BaSrF4 (Fd-3m)

This crystal was derived from BaSrF4 (R-3m; itself made from SrF2 by substitution) by rearranging the Sr and Ba atoms into a pattern of space group Fd-3m.

Quantum ESPRESSO relaxed the cell in PBE, with GBRV 1.5 ultrasoft PBE pseudopotentials, cutoffs of 45 Ry for the orbitals and 360 Ry for the density, and Gaussian smearing of 0.02 eV. That geometry also served for the hybrid HSE06@PBE (GPAW). A copy was also relaxed with the machine-learned potential SevenNet-0+D3(BJ).

Computing times, on virtual CPUs of a shared server
Method | k-points | One run
PBE (Quantum ESPRESSO) | 3×3×3 | 2.8 min on 4 CPUs
r2SCAN+rVV10 (VASP) | 3×3×3 | not given
HSE06@PBE (GPAW) | 2×2×2 | not given
SevenNet-0+D3(BJ) | n/a | under 1 s on 1 CPU
One run is the wall time to compute the 24-atom cell from scratch, at fixed geometry with those k-points, plus any analysis of its bands, orbitals and charges, which differs between methods.

Cubic, Fd-3m (No. 227, origin choice 1), with a = 12.140 Å
F 48f (0, 0, 0.2595), 8a (0, 0, 0), 8b (0, 0, 1/2)
Sr 16d (0.1250, 0.1250, 0.6250)
Ba 16c (0.1250, 0.1250, 0.1250)

Ba has 8 F at 2.63 to 2.70 Å; Sr has 8 F at 2.56 to 2.63 Å.

Property | Method and value
Band gap (eV) | PBE gives 6.42, HSE06@PBE gives 8.47
Formation energy (eV/atom) | PBE gives −3.894, SevenNet-0+D3(BJ) gives −3.945
Volume per atom (Å³) | PBE gives 18.64, SevenNet-0+D3(BJ) gives 18.54
Bulk modulus (GPa) | SevenNet-0+D3(BJ) gives 61
Harmonic-mean electron mass (m_e) | PBE gives 0.502

In PBE the gap is direct in this ordered cell; the valence edge is mainly F p; the conduction edge is mainly Ba s and Sr s.

At 0 K, SevenNet-0+D3(BJ) finds no imaginary vibration at the zone centre.